NiPtZn10 (Imm2)

This crystal was modelled from PdZn5 (P-62m) by replacing 50% of the Pd by Ni in an ordered pattern, then replacing Pd by Pt.

Method
The DFT code relaxed the cell in r2SCAN, with the DFT code's soft PAW datasets, plane waves to 500 eV, Gaussian smearing of 0.1 eV. That geometry also served for the hybrid HSE06. A copy was also relaxed with the machine-learned potential PET-OMat-S.

Computing times, on virtual CPUs of a shared Intel Xeon server
Method | k-points | One run
r2SCAN | 7×7×7 | 3.5 min on 2 CPUs
HSE06 | 7×7×7 | 5 min on 12 CPUs
PET-OMat-S | n/a | under 1 s on 1 CPU
One run is the wall time to compute the 12-atom cell from scratch, at fixed geometry with those k-points, plus any analysis of its bands, orbitals and charges, which differs between methods.

The properties listed below are for a state with no moment on Ni. HSE06 tends to make a metal's bands too wide and its moments too large, so a GGA is often nearer to measurement. The density of states is a broadened average over interpolated bands, and can be 20% or more from the value at the Fermi level itself.

Structure
The crystal is orthorhombic, Imm2 (No. 44), with a = 8.148 Å, b = 8.530 Å, c = 4.672 Å. Its sites are Zn 4c (0.163, 0, 0.500), 4c (0.327, 0, 0.999), 8e (0.337, 0.255, 0.337), 4d (0, 0.245, 0.328); Ni 2a (0, 0, 0.001); Pt 2b (1/2, 0, 0.498).

Properties
Formation energy (eV/atom): r2SCAN gives −0.196, PET-OMat-S gives −0.187
Volume per atom (Å³): r2SCAN gives 13.53, PET-OMat-S gives 14.11
Bulk modulus (GPa): PET-OMat-S gives 106
Density of states within 0.4 eV of E_F (states/eV per atom): r2SCAN gives 0.27, HSE06 gives 0.23

It has no band gap in r2SCAN, and the states at the Fermi level are mainly Zn p and Zn s. It has none in HSE06 either.

Stability
At 0 K, PET-OMat-S finds no imaginary vibration in a supercell of 24 atoms.